Relaxed structures: LuHCl

One point defect at a time was put into a sheet of LuHCl: H vacancy; Cl vacancy. The perfect cell has 24 atoms. Its lattice was held, and the atoms relaxed.

A sheet of LuHCl, relaxed in r2SCAN:
24
Lattice="7.2563 0 0 -3.6281 6.2841 0 0 0 19.0323" pbc="T T F"
Cl 0 2.095 6.54
Cl 3.628 2.095 6.54
Cl -1.814 5.237 6.54
Cl 1.814 5.237 6.54
Lu 0 0 8.22
Lu 3.628 0 8.22
Lu -1.814 3.142 8.22
Lu 1.814 3.142 8.22
H 1.814 1.047 8.7
H 5.442 1.047 8.7
H 0 4.189 8.7
H 3.628 4.189 8.7
H 0 0 10.332
H 3.628 0 10.332
H -1.814 3.142 10.332
H 1.814 3.142 10.332
Lu 1.814 1.047 10.812
Lu 5.442 1.047 10.812
Lu 0 4.189 10.812
Lu 3.628 4.189 10.812
Cl 0 2.095 12.492
Cl 3.628 2.095 12.492
Cl -1.814 5.237 12.492
Cl 1.814 5.237 12.492

A sheet of LuHCl, relaxed in PBEsol:
24
Lattice="7.1698 0 0 -3.5849 6.2093 0 0 0 19.0323" pbc="T T F"
Cl 0 2.07 6.548
Cl 3.585 2.07 6.548
Cl -1.792 5.174 6.548
Cl 1.792 5.174 6.548
Lu 0 0 8.207
Lu 3.585 0 8.207
Lu -1.792 3.105 8.207
Lu 1.792 3.105 8.207
H 1.792 1.035 8.719
H 5.377 1.035 8.719
H 0 4.14 8.719
H 3.585 4.14 8.719
H 0 0 10.313
H 3.585 0 10.313
H -1.792 3.105 10.313
H 1.792 3.105 10.313
Lu 1.792 1.035 10.826
Lu 5.377 1.035 10.826
Lu 0 4.14 10.826
Lu 3.585 4.14 10.826
Cl 0 2.07 12.485
Cl 3.585 2.07 12.485
Cl -1.792 5.174 12.485
Cl 1.792 5.174 12.485

A sheet of LuHCl, relaxed in r2SCAN+SOC:
24
Lattice="7.2476 0 0 -3.6238 6.2766 0 0 0 19.0323" pbc="T T F"
Cl 0 2.092 6.541
Cl 3.624 2.092 6.541
Cl -1.812 5.231 6.541
Cl 1.812 5.231 6.541
Lu 0 0 8.22
Lu 3.624 0 8.22
Lu -1.812 3.138 8.22
Lu 1.812 3.138 8.22
H 1.812 1.046 8.702
H 5.436 1.046 8.702
H 0 4.184 8.702
H 3.624 4.184 8.702
H 0 0 10.331
H 3.624 0 10.331
H -1.812 3.138 10.331
H 1.812 3.138 10.331
Lu 1.812 1.046 10.812
Lu 5.436 1.046 10.812
Lu 0 4.184 10.812
Lu 3.624 4.184 10.812
Cl 0 2.092 12.491
Cl 3.624 2.092 12.491
Cl -1.812 5.231 12.491
Cl 1.812 5.231 12.491

A neutral H vacancy in a sheet of LuHCl, 24-atom cell, relaxed in r2SCAN:
23
Lattice="7.2563 0 0 -3.6281 6.2841 0 0 0 19.0323" pbc="T T F"
Cl -0.022 2.107 6.519
Cl 3.65 2.107 6.519
Cl -1.814 5.212 6.519
Cl 1.814 5.237 6.52
Lu 0.042 0.025 8.213
Lu 3.586 0.025 8.213
Lu -1.814 3.142 8.211
Lu 1.814 3.093 8.213
H 5.442 1.053 8.723
H -0.005 4.186 8.723
H 3.633 4.186 8.723
H -1.814 3.142 10.324
H 1.814 3.164 10.333
H 0.019 6.273 10.333
H 3.609 6.273 10.333
Lu 1.814 1.047 10.782
Lu 5.442 1.049 10.826
Lu -0.002 4.188 10.826
Lu 3.63 4.188 10.826
Cl -0.005 2.097 12.5
Cl 3.633 2.097 12.5
Cl -1.814 5.232 12.5
Cl 1.814 5.237 12.511

A neutral H vacancy in a sheet of LuHCl, 24-atom cell, relaxed in PBEsol:
23
Lattice="7.1698 0 0 -3.5849 6.2093 0 0 0 19.0323" pbc="T T F"
Cl -0.022 2.083 6.535
Cl 3.607 2.083 6.535
Cl -1.792 5.149 6.535
Cl 1.792 5.174 6.537
Lu 0.04 0.023 8.218
Lu 3.545 0.023 8.218
Lu -1.792 3.105 8.214
Lu 1.792 3.058 8.218
H 5.377 1.039 8.732
H -0.003 4.138 8.732
H 3.588 4.138 8.732
H -1.792 3.105 10.313
H 1.792 3.126 10.324
H 0.019 6.198 10.324
H 3.566 6.198 10.324
Lu 1.792 1.035 10.78
Lu 5.377 1.038 10.824
Lu -0.003 4.138 10.824
Lu 3.588 4.138 10.824
Cl -0.003 2.072 12.484
Cl 3.588 2.072 12.484
Cl -1.792 5.17 12.484
Cl 1.792 5.174 12.493

A neutral H vacancy in a sheet of LuHCl, 24-atom cell, relaxed in r2SCAN+SOC:
23
Lattice="7.2476 0 0 -3.6238 6.2766 0 0 0 19.0323" pbc="T T F"
Cl -0.022 2.105 6.521
Cl 3.645 2.105 6.521
Cl -1.812 5.206 6.521
Cl 1.812 5.231 6.523
Lu 0.042 0.025 8.215
Lu 3.581 0.025 8.215
Lu -1.812 3.138 8.213
Lu 1.812 3.089 8.215
H 5.436 1.052 8.724
H -0.005 4.181 8.724
H 3.629 4.181 8.724
H -1.812 3.138 10.323
H 1.812 3.16 10.332
H 0.019 6.266 10.332
H 3.605 6.266 10.332
Lu 1.812 1.046 10.781
Lu 5.436 1.048 10.824
Lu -0.002 4.183 10.824
Lu 3.626 4.183 10.824
Cl -0.004 2.095 12.498
Cl 3.628 2.095 12.498
Cl -1.812 5.226 12.498
Cl 1.812 5.231 12.509

A neutral Cl vacancy in a sheet of LuHCl, 24-atom cell, relaxed in r2SCAN:
23
Lattice="7.2563 0 0 -3.6281 6.2841 0 0 0 19.0323" pbc="T T F"
Cl 0 2.095 6.509
Cl 3.628 2.073 6.535
Cl -1.795 5.248 6.535
Cl 1.795 5.248 6.535
Lu 1.816 3.143 8.195
Lu 5.44 3.143 8.195
Lu 3.628 6.282 8.195
Lu 3.628 0 8.277
H 1.804 1.053 8.719
H 5.452 1.053 8.719
H 0 4.178 8.719
H 3.628 4.189 8.683
H 1.836 3.155 10.292
H 5.421 3.155 10.292
H 3.628 6.259 10.292
H 3.628 0 10.356
Lu 1.754 1.082 10.843
Lu 5.502 1.082 10.843
Lu 0 4.121 10.843
Lu 3.628 4.189 10.803
Cl 3.628 2.102 12.491
Cl -1.821 5.233 12.491
Cl 1.821 5.233 12.491

A neutral Cl vacancy in a sheet of LuHCl, 24-atom cell, relaxed in PBEsol:
23
Lattice="7.1698 0 0 -3.5849 6.2093 0 0 0 19.0323" pbc="T T F"
Cl 0 2.07 6.529
Cl 3.585 2.048 6.553
Cl -1.773 5.185 6.553
Cl 1.773 5.185 6.553
Lu 1.794 3.106 8.199
Lu 5.376 3.106 8.199
Lu 3.585 6.207 8.199
Lu 3.585 0 8.278
H 1.785 1.039 8.726
H 5.385 1.039 8.726
H 0 4.131 8.726
H 3.585 4.14 8.694
H 1.811 3.115 10.284
H 5.359 3.115 10.284
H 3.585 6.188 10.284
H 3.585 0 10.354
Lu 1.74 1.065 10.832
Lu 5.43 1.065 10.832
Lu 0 4.079 10.832
Lu 3.585 4.14 10.803
Cl 3.585 2.073 12.472
Cl -1.795 5.173 12.472
Cl 1.795 5.173 12.472

A neutral Cl vacancy in a sheet of LuHCl, 24-atom cell, relaxed in r2SCAN+SOC:
23
Lattice="7.2476 0 0 -3.6238 6.2766 0 0 0 19.0323" pbc="T T F"
Cl 0 2.092 6.511
Cl 3.624 2.071 6.537
Cl -1.794 5.241 6.537
Cl 1.794 5.241 6.537
Lu 1.814 3.139 8.197
Lu 5.434 3.139 8.197
Lu 3.624 6.275 8.197
Lu 3.624 0 8.277
H 1.803 1.051 8.719
H 5.445 1.051 8.719
H 0 4.174 8.719
H 3.624 4.184 8.685
H 1.833 3.151 10.291
H 5.415 3.151 10.291
H 3.624 6.252 10.291
H 3.624 0 10.354
Lu 1.753 1.08 10.841
Lu 5.495 1.08 10.841
Lu 0 4.116 10.841
Lu 3.624 4.184 10.802
Cl 3.624 2.099 12.489
Cl -1.818 5.227 12.489
Cl 1.818 5.227 12.489
